Relaxed structures: Hf3ZrS3Se5

In Hf3ZrS3Se5, every Zr atom was replaced by Ti, Sn or Pt. Each began in the structure of Hf3ZrS3Se5, and the atoms and the lattice relaxed within its symmetry.

Hf3TiS3Se5 (P3m1), held on the lattice of Hf3ZrS3Se5, relaxed in PBE+D3(BJ) (GPAW):
{"group": "P3m1", "cell": {"a": 3.68, "c": 23.799}, "sites": [["Hf", "1a", 0, 0, 0.0029], ["Hf", "1a", 0, 0, 0.2549], ["Hf", "1a", 0, 0, 0.496], ["S", "1b", "1/3", "2/3", 0.0618], ["S", "1b", "1/3", "2/3", 0.3138], ["S", "1c", "2/3", "1/3", 0.4372], ["Se", "1b", "1/3", "2/3", 0.5645], ["Se", "1b", "1/3", "2/3", 0.8115], ["Se", "1c", "2/3", "1/3", 0.1864], ["Se", "1c", "2/3", "1/3", 0.6873], ["Se", "1c", "2/3", "1/3", 0.9343], ["Ti", "1a", 0, 0, 0.7494]]}
